Relaxed structures: SnGe4

Biaxial strain was applied to SnGe4 in the (100) plane. Positive strain is tensile. Indices refer to the conventional cell of the ordered crystal (Imma). On the cubic axes of the simpler crystal in which Ge and Sn aren't told apart, (100) is of the type {110}. The atoms and the rest of the lattice relaxed, so that the only stress is the imposed one.

SnGe4 (Imma), relaxed in r2SCAN+rVV10:
{"group": "Imma", "cell": {"a": 4.125, "b": 4.128, "c": 29.239}, "sites": [["Ge", "4e", 0, 0.25, 0.0234], ["Ge", "4e", 0, 0.25, 0.2264], ["Ge", "4e", 0, 0.25, 0.6321], ["Ge", "4e", 0, 0.25, 0.8208], ["Sn", "4e", 0, 0.25, 0.4221]]}

SnGe4 (Imma), relaxed in HSE06:
{"group": "Imma", "cell": {"a": 4.145, "b": 4.147, "c": 29.371}, "sites": [["Ge", "4e", 0, 0.25, 0.071], ["Ge", "4e", 0, 0.25, 0.2735], ["Ge", "4e", 0, 0.25, 0.4764], ["Ge", "4e", 0, 0.25, 0.8819], ["Sn", "4e", 0, 0.25, 0.6723]]}

SnGe4 (Imma), -1.2% biaxial strain in the (100) plane, relaxed in r2SCAN:
{"group": "Imma", "cell": {"a": 4.095, "b": 4.169, "c": 29.0}, "sites": [["Ge", "4e", 0, 0.25, 0.0233], ["Ge", "4e", 0, 0.25, 0.2263], ["Ge", "4e", 0, 0.25, 0.4289], ["Ge", "4e", 0, 0.25, 0.6176], ["Sn", "4e", 0, 0.25, 0.8275]]}

SnGe4 (Imma), -1.2% biaxial strain in the (100) plane, relaxed in PBEsol:
{"group": "Imma", "cell": {"a": 4.095, "b": 4.171, "c": 28.974}, "sites": [["Ge", "4e", 0, 0.25, 0.0233], ["Ge", "4e", 0, 0.25, 0.2263], ["Ge", "4e", 0, 0.25, 0.4289], ["Ge", "4e", 0, 0.25, 0.6174], ["Sn", "4e", 0, 0.25, 0.8275]]}

SnGe4 (Imma), -1.2% biaxial strain in the (100) plane, relaxed in r2SCAN+rVV10:
{"group": "Imma", "cell": {"a": 4.078, "b": 4.154, "c": 28.886}, "sites": [["Ge", "4e", 0, 0.25, 0.0233], ["Ge", "4e", 0, 0.25, 0.2263], ["Ge", "4e", 0, 0.25, 0.429], ["Ge", "4e", 0, 0.25, 0.6175], ["Sn", "4e", 0, 0.25, 0.8275]]}

SnGe4 (Imma), -1.2% biaxial strain in the (100) plane, relaxed in HSE06:
{"group": "Imma", "cell": {"a": 4.096, "b": 4.171, "c": 29.018}, "sites": [["Ge", "4e", 0, 0.25, 0.0712], ["Ge", "4e", 0, 0.25, 0.2737], ["Ge", "4e", 0, 0.25, 0.4766], ["Ge", "4e", 0, 0.25, 0.8822], ["Sn", "4e", 0, 0.25, 0.6726]]}

SnGe4 (Imma), +1.2% biaxial strain in the (100) plane, relaxed in r2SCAN:
{"group": "Imma", "cell": {"a": 4.115, "b": 4.194, "c": 29.704}, "sites": [["Ge", "4e", 0, 0.25, 0.1793], ["Ge", "4e", 0, 0.25, 0.3683], ["Ge", "4e", 0, 0.25, 0.7739], ["Ge", "4e", 0, 0.25, 0.9769], ["Sn", "4e", 0, 0.25, 0.5782]]}

SnGe4 (Imma), +1.2% biaxial strain in the (100) plane, relaxed in PBEsol:
{"group": "Imma", "cell": {"a": 4.104, "b": 4.194, "c": 29.677}, "sites": [["Ge", "4e", 0, 0.25, 0.023], ["Ge", "4e", 0, 0.25, 0.2261], ["Ge", "4e", 0, 0.25, 0.6318], ["Ge", "4e", 0, 0.25, 0.8206], ["Sn", "4e", 0, 0.25, 0.4217]]}

SnGe4 (Imma), +1.2% biaxial strain in the (100) plane, relaxed in r2SCAN+rVV10:
{"group": "Imma", "cell": {"a": 4.098, "b": 4.178, "c": 29.588}, "sites": [["Ge", "4e", 0, 0.25, 0.2739], ["Ge", "4e", 0, 0.25, 0.4769], ["Ge", "4e", 0, 0.25, 0.6794], ["Ge", "4e", 0, 0.25, 0.8682], ["Sn", "4e", 0, 0.25, 0.0782]]}

SnGe4 (Imma), +1.2% biaxial strain in the (100) plane, relaxed in HSE06:
{"group": "Imma", "cell": {"a": 4.125, "b": 4.195, "c": 29.723}, "sites": [["Ge", "4e", 0, 0.25, 0.0233], ["Ge", "4e", 0, 0.25, 0.2261], ["Ge", "4e", 0, 0.25, 0.6315], ["Ge", "4e", 0, 0.25, 0.8209], ["Sn", "4e", 0, 0.25, 0.4221]]}

SnGe4 (Imma), +2.4% biaxial strain in the (100) plane, relaxed in r2SCAN:
{"group": "Imma", "cell": {"a": 4.093, "b": 4.244, "c": 30.056}, "sites": [["Ge", "4e", 0, 0.25, 0.1315], ["Ge", "4e", 0, 0.25, 0.3205], ["Ge", "4e", 0, 0.25, 0.5229], ["Ge", "4e", 0, 0.25, 0.726], ["Sn", "4e", 0, 0.25, 0.9216]]}

SnGe4 (Imma), +2.4% biaxial strain in the (100) plane, relaxed in PBEsol:
{"group": "Imma", "cell": {"a": 4.07, "b": 4.244, "c": 30.029}, "sites": [["Ge", "4e", 0, 0.25, 0.2741], ["Ge", "4e", 0, 0.25, 0.4774], ["Ge", "4e", 0, 0.25, 0.6798], ["Ge", "4e", 0, 0.25, 0.8684], ["Sn", "4e", 0, 0.25, 0.0789]]}

SnGe4 (Imma), +2.4% biaxial strain in the (100) plane, relaxed in r2SCAN+rVV10:
{"group": "Imma", "cell": {"a": 4.074, "b": 4.227, "c": 29.939}, "sites": [["Ge", "4e", 0, 0.25, 0.1795], ["Ge", "4e", 0, 0.25, 0.3685], ["Ge", "4e", 0, 0.25, 0.774], ["Ge", "4e", 0, 0.25, 0.9772], ["Sn", "4e", 0, 0.25, 0.5785]]}

SnGe4 (Imma), +2.4% biaxial strain in the (100) plane, relaxed in HSE06:
{"group": "Imma", "cell": {"a": 4.102, "b": 4.245, "c": 30.076}, "sites": [["Ge", "4e", 0, 0.25, 0.1793], ["Ge", "4e", 0, 0.25, 0.3687], ["Ge", "4e", 0, 0.25, 0.7741], ["Ge", "4e", 0, 0.25, 0.977], ["Sn", "4e", 0, 0.25, 0.5782]]}

SnGe4 (Imma), +2.4% biaxial strain in the (100) plane, other dimensions held, relaxed in r2SCAN:
{"group": "Imma", "cell": {"a": 4.141, "b": 4.244, "c": 30.056}, "sites": [["Ge", "4e", 0, 0.25, 0.1793], ["Ge", "4e", 0, 0.25, 0.3684], ["Ge", "4e", 0, 0.25, 0.7739], ["Ge", "4e", 0, 0.25, 0.9769], ["Sn", "4e", 0, 0.25, 0.5782]]}

SnGe4 (Imma), +2.4% biaxial strain in the (100) plane, other dimensions held, relaxed in PBEsol:
{"group": "Imma", "cell": {"a": 4.135, "b": 4.244, "c": 30.029}, "sites": [["Ge", "4e", 0, 0.25, 0.1795], ["Ge", "4e", 0, 0.25, 0.3684], ["Ge", "4e", 0, 0.25, 0.7739], ["Ge", "4e", 0, 0.25, 0.9771], ["Sn", "4e", 0, 0.25, 0.5785]]}

SnGe4 (Imma), +2.4% biaxial strain in the (100) plane, other dimensions held, relaxed in r2SCAN+rVV10:
{"group": "Imma", "cell": {"a": 4.125, "b": 4.227, "c": 29.939}, "sites": [["Ge", "4e", 0, 0.25, 0.1793], ["Ge", "4e", 0, 0.25, 0.3684], ["Ge", "4e", 0, 0.25, 0.7739], ["Ge", "4e", 0, 0.25, 0.9769], ["Sn", "4e", 0, 0.25, 0.5783]]}

SnGe4 (Imma), +2.4% biaxial strain in the (100) plane, other dimensions held, relaxed in HSE06:
{"group": "Imma", "cell": {"a": 4.147, "b": 4.245, "c": 30.076}, "sites": [["Ge", "4e", 0, 0.25, 0.1791], ["Ge", "4e", 0, 0.25, 0.3687], ["Ge", "4e", 0, 0.25, 0.7739], ["Ge", "4e", 0, 0.25, 0.9768], ["Sn", "4e", 0, 0.25, 0.578]]}
